Orthorhombic ReFeNi2 from first principles

This crystal was modelled from MnFeNi2 (Pmmm; itself made from NiFe by substitution) by replacing Mn by Re.

Method
VASP relaxed the cell in PBEsol, with PBE PAW potentials (Fe, Ni, Re), a 500 eV cutoff, Gaussian smearing of 0.1 eV. A copy was also relaxed with the machine-learned potential MACE-MPA-0.

Computing times, on virtual CPUs of a shared server
Method | k-points | One run
PBEsol (VASP) | 10×10×8 | 3.9 min on 6 CPUs
MACE-MPA-0 | n/a | under 1 s on 1 CPU
One run is the wall time to compute the 8-atom cell from scratch, at fixed geometry with those k-points, plus any analysis of its bands, orbitals and charges, which differs between methods.

The density of states is a broadened average over interpolated bands, and can be 20% or more from the value at the Fermi level itself. Bulk ReFeNi2 was computed with one antiparallel order, which can lower its symmetry. At its relaxed geometry under PBEsol, the parallel order ends about 75 meV per magnetic atom lower, so the moment, gap and stability given are not the ground state's.

Structure
The crystal is orthorhombic, Pmmm (No. 47), with a = 2.532 Å, b = 3.677 Å, c = 4.966 Å. Its sites are Re 1a (0, 0, 0); Fe 1c (0, 0, 1/2); Ni 2t (1/2, 1/2, 0.254).

Properties
Method | Formation energy (eV/atom) | Volume per atom (Å³) | Bulk modulus (GPa) | Density of states within 0.4 eV of E_F (states/eV per atom)
PBEsol | 0.049 | 11.56 | n/a | 1.13
MACE-MPA-0 | 0.031 | 12.14 | 222 | n/a

It has no band gap in PBEsol, and the states at the Fermi level are mainly Ni d and Fe d.

Stability
At 0 K, MACE-MPA-0 finds no imaginary vibration in a supercell of 64 atoms. In PBEsol it is unstable against its elements.